Relaxed structures: MnCo4Al5

Films of MnCo4Al5 with (110) faces were cut to different thicknesses. Each has the bulk's composition, and bare surfaces. The in-plane lattice was held at the bulk's, and all atoms relaxed.

The (110) surface of MnCo4Al5 (P4/mmm), 4.0 Å film, spin-polarized, relaxed in PBEsol:
20
Lattice="14.4535 0 0 0 3.9866 0 0 0 14.9933" pbc="T T F"
Al 4.401 0 6.325
Al 7.227 0 6.289
Al 10.053 0 6.325
Al 1.67 0 6.372
Al 12.783 0 6.372
Mn 0 1.993 6.633
Co 3.018 1.993 6.594
Co 11.435 1.993 6.594
Co 5.822 1.993 6.687
Co 8.631 1.993 6.687
Co 5.822 0 8.307
Co 8.631 0 8.307
Mn 0 0 8.361
Co 3.018 0 8.4
Co 11.435 0 8.4
Al 1.67 1.993 8.621
Al 12.783 1.993 8.621
Al 4.401 1.993 8.668
Al 7.227 1.993 8.705
Al 10.053 1.993 8.668

The (110) surface of MnCo4Al5 (P4/mmm), 6.0 Å film, spin-polarized, relaxed in PBEsol:
30
Lattice="14.4535 0 0 0 3.9866 0 0 0 16.9867" pbc="T T F"
Al 1.645 0 6.393
Al 4.42 0 6.4
Al 7.227 0 6.411
Al 10.033 0 6.4
Al 12.809 0 6.393
Mn 0 1.993 6.579
Co 2.99 1.993 6.562
Co 5.817 1.993 6.577
Co 8.636 1.993 6.577
Co 11.464 1.993 6.562
Mn 0 0 8.493
Co 2.998 0 8.493
Co 5.814 0 8.493
Co 8.64 0 8.493
Co 11.455 0 8.493
Al 1.646 1.993 8.493
Al 4.414 1.993 8.493
Al 7.227 1.993 8.493
Al 10.04 1.993 8.493
Al 12.807 1.993 8.493
Mn 0 1.993 10.408
Co 2.99 1.993 10.425
Co 5.817 1.993 10.41
Co 8.636 1.993 10.41
Co 11.464 1.993 10.425
Al 1.645 0 10.594
Al 4.42 0 10.587
Al 7.227 0 10.576
Al 10.033 0 10.587
Al 12.809 0 10.594

The (110) surface of MnCo4Al5 (P4/mmm), 6.0 Å film, spin-polarized, relaxed in r2SCAN (doubtful):
30
Lattice="14.4411 0 0 0 4.0305 0 0 0 16.9867" pbc="T T F"
Al 1.678 0 6.416
Al 12.763 0 6.416
Mn 0 2.015 6.392
Al 4.433 0 6.454
Al 7.221 0 6.458
Al 10.008 0 6.454
Co 2.992 2.015 6.492
Co 5.814 2.015 6.513
Co 8.627 2.015 6.513
Co 11.449 2.015 6.492
Mn 0 0 8.493
Co 2.991 0 8.493
Co 5.817 0 8.493
Co 8.624 0 8.493
Co 11.45 0 8.493
Al 1.659 2.015 8.493
Al 4.423 2.015 8.493
Al 7.221 2.015 8.493
Al 10.018 2.015 8.493
Al 12.782 2.015 8.493
Al 4.433 0 10.533
Al 7.221 0 10.528
Al 10.008 0 10.533
Co 2.992 2.015 10.495
Co 5.814 2.015 10.473
Co 8.627 2.015 10.473
Co 11.449 2.015 10.495
Al 1.678 0 10.571
Al 12.763 0 10.571
Mn 0 2.015 10.595

The (110) surface of MnCo4Al5 (P4/mmm), 8.0 Å film, spin-polarized, relaxed in PBEsol:
40
Lattice="14.4535 0 0 0 3.9866 0 0 0 18.98" pbc="T T F"
Al 1.653 0 6.375
Al 4.417 0 6.381
Al 7.227 0 6.384
Al 10.036 0 6.381
Al 12.801 0 6.375
Mn 0 1.993 6.587
Co 2.991 1.993 6.586
Co 5.817 1.993 6.586
Co 8.637 1.993 6.586
Co 11.463 1.993 6.586
Mn 0 0 8.406
Co 2.992 0 8.495
Co 5.816 0 8.494
Co 8.638 0 8.494
Co 11.461 0 8.495
Al 1.6 1.993 8.519
Al 4.411 1.993 8.502
Al 7.227 1.993 8.5
Al 10.043 1.993 8.502
Al 12.854 1.993 8.519
Al 1.6 0 10.461
Al 4.411 0 10.478
Al 7.227 0 10.48
Al 10.043 0 10.478
Al 12.854 0 10.461
Co 2.992 1.993 10.485
Co 5.816 1.993 10.486
Co 8.638 1.993 10.486
Co 11.461 1.993 10.485
Mn 0 1.993 10.574
Mn 0 0 12.393
Co 2.991 0 12.394
Co 5.817 0 12.394
Co 8.637 0 12.394
Co 11.463 0 12.394
Al 1.653 1.993 12.605
Al 4.417 1.993 12.599
Al 7.227 1.993 12.597
Al 10.036 1.993 12.599
Al 12.801 1.993 12.605
